Crystal record: Sr2MnTe2F2 (P-4m2)

The starting structure is a calculated one from the Open Quantum Materials Database.

VASP relaxed the cell in PBEsol, with PBE PAW potentials (F, Mn_pv, Sr_sv, Te), a 520 eV cutoff, Gaussian smearing of 0.02 eV. That geometry also served for G0W0@r2SCAN (VASP). A copy was also relaxed with the machine-learned potential PET-OMat-S.

Computing times, on virtual CPUs of a shared AMD EPYC server
Method | k-points | One run
PBEsol (VASP) | 6×6×3 | not given
MS2 (GPAW) | 6×6×3 | 6.5 min on 8 CPUs
mTASK (VASP) | 6×6×3 | not given
PBE0 (VASP) | 3×3×2 | not given
HSE06 (VASP) | 3×3×2 | not given
G0W0@r2SCAN (VASP) | 4×4×2 | not given
evGW@r2SCAN (VASP) | 3×3×1 | not given
PET-OMat-S | n/a | under 1 s on 1 CPU
PBEsol+DMFT (w2dynamics) | 8×8×4 | not given
One run is the wall time to compute the 7-atom cell from scratch, at fixed geometry with those k-points, plus any analysis of its bands, orbitals and charges, which differs between methods. DMFT's k-points and times are for primitive cells, which can have fewer atoms, and one run covers its bands and all the iterations of its loop.

The G0W0@r2SCAN gap is rough, as its basis and k-mesh aren't fully converged. Spin-orbit coupling is left out of the properties listed below, though the crystal holds Te. The formation energy's elemental references include antiferromagnetic fcc Mn. The spins were started parallel, and another order may lie lower. A review of the runs doubts the band gap from PBE0 (VASP), as the k-points may have missed a band edge, or a crossing of bands.

Band gap (eV): PBEsol gives 0.39, G0W0@r2SCAN gives 2.58
Formation energy (eV/atom): PBEsol gives −2.169
Spin moment per atom (μB): PBEsol gives 0.71
Volume per atom (Å³): PBEsol gives 23.85, PET-OMat-S gives 25.13

In PBEsol the valence edge is mainly Te p and Mn d; the conduction edge is mainly Mn d. evGW@r2SCAN tends to overestimate gaps. The self-consistent evGW@r2SCAN in the program VASP gives a band gap of 3.40 eV. Dynamical mean-field theory (PBEsol+DMFT in w2dynamics; U = 6.8 eV and J = 0.76 eV on Mn d; a static U of 12 eV on F p and 2 eV on Te p) describes the paramagnet at 600 K. Such results depend on U and J, and a gap is typically 0.6 eV off. The paramagnet is an insulator, whose states are 19% Mn d just below the gap and 31% just above. It has a gap of about 2.9 eV and unscreened d moments of up to 4.8 μB.

At 0 K, PBEsol finds no imaginary vibration at the zone centre.

The crystal is tetragonal (P-4m2). Its primitive cell in JSON:
{"lattice_angstrom": [[4.2212, 0.0, 0.0], [0.0, 4.2212, 0.0], [0.0, 0.0, 9.3682]], "species": ["F", "F", "Mn", "Sr", "Sr", "Te", "Te"], "fractional": [[0.5, 0.5, 0.5], [0.0, 0.0, 0.5], [0.0, 0.0, 0.0], [0.0, 0.5, 0.3583], [0.5, 0.0, 0.6417], [0.0, 0.5, 0.8228], [0.5, 0.0, 0.1772]]}